Relaxed structures: Zr

Films of Zr with (0001) faces were cut to different thicknesses. Each has the bulk's composition, and bare surfaces. The in-plane lattice was held at the bulk's, and all atoms relaxed.

The (0001) surface of Zr (P6/mmm), 5.2 Å film, relaxed in r2SCAN (VASP):
5
Lattice="5.0377 0 0 -2.5189 4.3628 0 0 0 16.1065" pbc="T T F"
Zr 2.519 1.454 6.648
Zr 0 2.909 6.648
Zr 0 0 8.053
Zr 2.519 1.454 9.459
Zr 0 2.909 9.459

The (0001) surface of Zr (P6/mmm), 8.3 Å film, relaxed in r2SCAN (VASP):
8
Lattice="5.0377 0 0 -2.5189 4.3628 0 0 0 19.2129" pbc="T T F"
Zr 2.519 1.454 6.634
Zr 0 2.909 6.634
Zr 0 0 7.983
Zr 2.519 1.454 9.606
Zr 0 2.909 9.606
Zr 0 0 11.23
Zr 2.519 1.454 12.579
Zr 0 2.909 12.579

The (0001) surface of Zr (P6/mmm), 11.4 Å film, relaxed in r2SCAN (VASP):
11
Lattice="5.0377 0 0 -2.5189 4.3628 0 0 0 22.3194" pbc="T T F"
Zr 2.519 1.454 6.599
Zr 0 2.909 6.599
Zr 0 0 7.946
Zr 2.519 1.454 9.621
Zr 0 2.909 9.621
Zr 0 0 11.16
Zr 2.519 1.454 12.698
Zr 0 2.909 12.698
Zr 0 0 14.374
Zr 2.519 1.454 15.721
Zr 0 2.909 15.721

The (0001) surface of Zr (P6/mmm), 14.5 Å film, relaxed in r2SCAN (VASP):
14
Lattice="5.0377 0 0 -2.5189 4.3628 0 0 0 25.4259" pbc="T T F"
Zr 2.519 1.454 6.571
Zr 0 2.909 6.571
Zr 0 0 7.918
Zr 2.519 1.454 9.59
Zr 0 2.909 9.59
Zr 0 0 11.128
Zr 2.519 1.454 12.713
Zr 0 2.909 12.713
Zr 0 0 14.298
Zr 2.519 1.454 15.836
Zr 0 2.909 15.836
Zr 0 0 17.508
Zr 2.519 1.454 18.854
Zr 0 2.909 18.854
